Computed properties of NaScAg2As2 (P-62m)

The starting structure is that of CaAgP (P-62m), with P replaced by As and Ca replaced by equal parts of Na and Sc in one ordered arrangement.

Structure relaxed by PBE in the program GPAW. Relaxed separately: the machine-learned potential PET-MAD-S 1.6.

Computing times, on virtual CPUs of a shared server
Method | k-points | One run
PBE (GPAW) | 3×3×2 | 8.8 min on 2 CPUs
HSE06 (VASP) | 2×2×1 | not given
PET-MAD-S 1.6 | n/a | under 1 s on 1 CPU
One run is the wall time to compute the 18-atom cell from scratch, at fixed geometry with those k-points, plus any analysis of its bands, orbitals and charges, which differs between methods.

The crystal is hexagonal (P-62m). Its primitive cell in fractional coordinates:
a, b, c = 6.982, 6.982, 8.575 Å; α, β, γ = 90°, 90°, 120°
Na 0.5765 0 0
Na 0.4235 0.4235 0
Na 0 0.5765 0
Sc 0.5928 0 0.5
Sc 0.4072 0.4072 0.5
Sc 0 0.5928 0.5
As 0 0 0
As 0.3333 0.6667 0.7203
As 0.6667 0.3333 0.7203
As 0 0 0.5
As 0.3333 0.6667 0.2797
As 0.6667 0.3333 0.2797
Ag 0.2521 0 0.748
Ag 0.7479 0.7479 0.748
Ag 0 0.2521 0.748
Ag 0.2521 0 0.252
Ag 0.7479 0.7479 0.252
Ag 0 0.2521 0.252

At 0 K, PET-MAD-S 1.6 finds no imaginary vibration in a supercell of 72 atoms.

Property | Method and value
Formation energy (eV/atom) | PBE gives −0.535, PET-MAD-S 1.6 gives −0.633
Volume per atom (Å³) | PBE gives 20.11, PET-MAD-S 1.6 gives 19.77
Bulk modulus (GPa) | PET-MAD-S 1.6 gives 61

It has no band gap in PBE.